Relaxed structures: KNbO3

Shear strain was applied to KNbO3 between [001] and [100]. The strain is the decrease of the right angle between them, in hundredths of a radian. Only the atoms relaxed in the strained cells.

KNbO3 (Amm2), relaxed in r2SCAN-L (VASP):
{"group": "Amm2", "cell": {"a": 3.978, "b": 5.716, "c": 5.737}, "sites": [["K", "2a", 0, 0, 0.0043], ["Nb", "2b", 0.5, 0, 0.5177], ["O", "2a", 0, 0, 0.4838], ["O", "4e", 0.5, 0.2472, 0.7356]]}

KNbO3 (Amm2), +1.5% shear strain between [001] and [100], relaxed in HSE06 (VASP):
{"group": "Cm", "cell": {"a": 5.743, "b": 5.711, "c": 3.946, "beta": 90.86}, "sites": [["K", "2a", 0.4943, 0.5, 0.0027], ["Nb", "2a", 0.4785, 0, 0.508], ["O", "2a", 0.0181, 0.5, 0.9959], ["O", "4b", 0.266, 0.2446, 0.4967]]}

KNbO3 (Amm2), +1.5% shear strain between [001] and [100], relaxed in r2SCAN (VASP):
{"group": "Cm", "cell": {"a": 5.74, "b": 5.714, "c": 3.968, "beta": 90.86}, "sites": [["K", "2a", 0.4953, 0.5, 0.0028], ["Nb", "2a", 0.4807, 0, 0.508], ["O", "2a", 0.0172, 0.5, 0.9963], ["O", "4b", 0.2649, 0.2465, 0.4965]]}

KNbO3 (Amm2), +3% shear strain between [001] and [100], relaxed in HSE06 (VASP):
{"group": "Cm", "cell": {"a": 5.743, "b": 5.711, "c": 3.947, "beta": 91.72}, "sites": [["K", "2a", 0.4941, 0.5, 0.003], ["Nb", "2a", 0.4784, 0, 0.5088], ["O", "2a", 0.0184, 0.5, 0.996], ["O", "4b", 0.2661, 0.2447, 0.4961]]}

KNbO3 (Amm2), +4.5% shear strain between [001] and [100], relaxed in HSE06 (VASP):
{"group": "Cm", "cell": {"a": 5.744, "b": 5.711, "c": 3.947, "beta": 92.58}, "sites": [["K", "2a", 0.4939, 0.5, 0.0039], ["Nb", "2a", 0.4784, 0, 0.5107], ["O", "2a", 0.0187, 0.5, 0.9957], ["O", "4b", 0.266, 0.2449, 0.4948]]}

KNbO3 (Amm2), +4.5% shear strain between [001] and [100], relaxed in PBEsol (Quantum ESPRESSO):
{"group": "Cm", "cell": {"a": 5.698, "b": 5.679, "c": 3.963, "beta": 92.58}, "sites": [["K", "2a", 0.4958, 0.5, 0.0045], ["Nb", "2a", 0.4838, 0, 0.5107], ["O", "2a", 0.0165, 0.5, 0.9964], ["O", "4b", 0.2634, 0.2483, 0.4942]]}

KNbO3 (Amm2), +4.5% shear strain between [001] and [100], relaxed in r2SCAN (VASP):
{"group": "Cm", "cell": {"a": 5.741, "b": 5.714, "c": 3.968, "beta": 92.58}, "sites": [["K", "2a", 0.495, 0.5, 0.0042], ["Nb", "2a", 0.4808, 0, 0.5115], ["O", "2a", 0.0176, 0.5, 0.9957], ["O", "4b", 0.2648, 0.2467, 0.4943]]}

KNbO3 (Amm2), +4.5% shear strain between [001] and [100], relaxed in r2SCAN-L (VASP):
{"group": "Cm", "cell": {"a": 5.738, "b": 5.716, "c": 3.979, "beta": 92.58}, "sites": [["K", "2a", 0.4954, 0.5, 0.0044], ["Nb", "2a", 0.4823, 0, 0.5112], ["O", "2a", 0.0168, 0.5, 0.996], ["O", "4b", 0.2642, 0.2474, 0.4942]]}
